Relaxed structures: Zr2Rh3Si

In Zr2Rh3Si, every Rh atom was replaced by Cu, Ru or Pd. Each began in the structure of Zr2Rh3Si, and the atoms and the lattice relaxed within its symmetry.

Zr2Rh3Si (R-3m), relaxed in N12 (VASP):
{"group": "R-3m", "cell": {"a": 5.301, "c": 11.636}, "sites": [["Rh", "9d", 0, 0.5, 0.5], ["Si", "3a", 0, 0, 0], ["Zr", "6c", 0, 0, 0.3728]]}

Zr2Cu3Si (R-3m), spin-polarized, relaxed in PBEsol (our DFT code):
{"group": "R-3m", "cell": {"a": 4.989, "c": 12.209}, "sites": [["Cu", "9d", 0, 0.5, 0.5], ["Si", "3a", 0, 0, 0], ["Zr", "6c", 0, 0, 0.3742]]}

Zr2Cu3Si (R-3m), spin-polarized, relaxed in N12 (VASP) (doubtful):
{"group": "R-3m", "cell": {"a": 4.983, "c": 12.474}, "sites": [["Cu", "9d", 0, 0.5, 0.5], ["Si", "3a", 0, 0, 0], ["Zr", "6c", 0, 0, 0.3742]]}

Zr2Ru3Si (R-3m), relaxed in PBEsol (our DFT code):
{"group": "R-3m", "cell": {"a": 5.337, "c": 11.434}, "sites": [["Ru", "9d", 0, 0.5, 0.5], ["Si", "3a", 0, 0, 0], ["Zr", "6c", 0, 0, 0.3721]]}

Zr2Ru3Si (R-3m), relaxed in N12 (VASP):
{"group": "R-3m", "cell": {"a": 5.355, "c": 11.429}, "sites": [["Ru", "9d", 0, 0.5, 0.5], ["Si", "3a", 0, 0, 0], ["Zr", "6c", 0, 0, 0.3707]]}

Zr2Pd3Si (R-3m), relaxed in r2SCAN (our DFT code):
{"group": "R-3m", "cell": {"a": 5.308, "c": 12.228}, "sites": [["Pd", "9d", 0, 0.5, 0.5], ["Si", "3a", 0, 0, 0], ["Zr", "6c", 0, 0, 0.375]]}

Zr2Pd3Si (R-3m), relaxed in PBEsol (our DFT code):
{"group": "R-3m", "cell": {"a": 5.273, "c": 12.128}, "sites": [["Pd", "9d", 0, 0.5, 0.5], ["Si", "3a", 0, 0, 0], ["Zr", "6c", 0, 0, 0.3757]]}

Zr2Pd3Si (R-3m), relaxed in N12 (VASP):
{"group": "R-3m", "cell": {"a": 5.287, "c": 12.192}, "sites": [["Pd", "9d", 0, 0.5, 0.5], ["Si", "3a", 0, 0, 0], ["Zr", "6c", 0, 0, 0.3751]]}

Zr2Cu3Si (R-3m), held on the lattice of Zr2Rh3Si, spin-polarized, relaxed in r2SCAN (our DFT code):
{"group": "R-3m", "cell": {"a": 5.324, "c": 11.646}, "sites": [["Cu", "9d", 0, 0.5, 0.5], ["Si", "3a", 0, 0, 0], ["Zr", "6c", 0, 0, 0.3744]]}

Zr2Cu3Si (R-3m), held on the lattice of Zr2Rh3Si, spin-polarized, relaxed in PBEsol (our DFT code):
{"group": "R-3m", "cell": {"a": 5.286, "c": 11.594}, "sites": [["Cu", "9d", 0, 0.5, 0.5], ["Si", "3a", 0, 0, 0], ["Zr", "6c", 0, 0, 0.3745]]}

Zr2Cu3Si (R-3m), held on the lattice of Zr2Rh3Si, spin-polarized, relaxed in N12 (VASP) (doubtful):
{"group": "R-3m", "cell": {"a": 5.301, "c": 11.635}, "sites": [["Cu", "9d", 0, 0.5, 0.5], ["Si", "3a", 0, 0, 0], ["Zr", "6c", 0, 0, 0.3746]]}
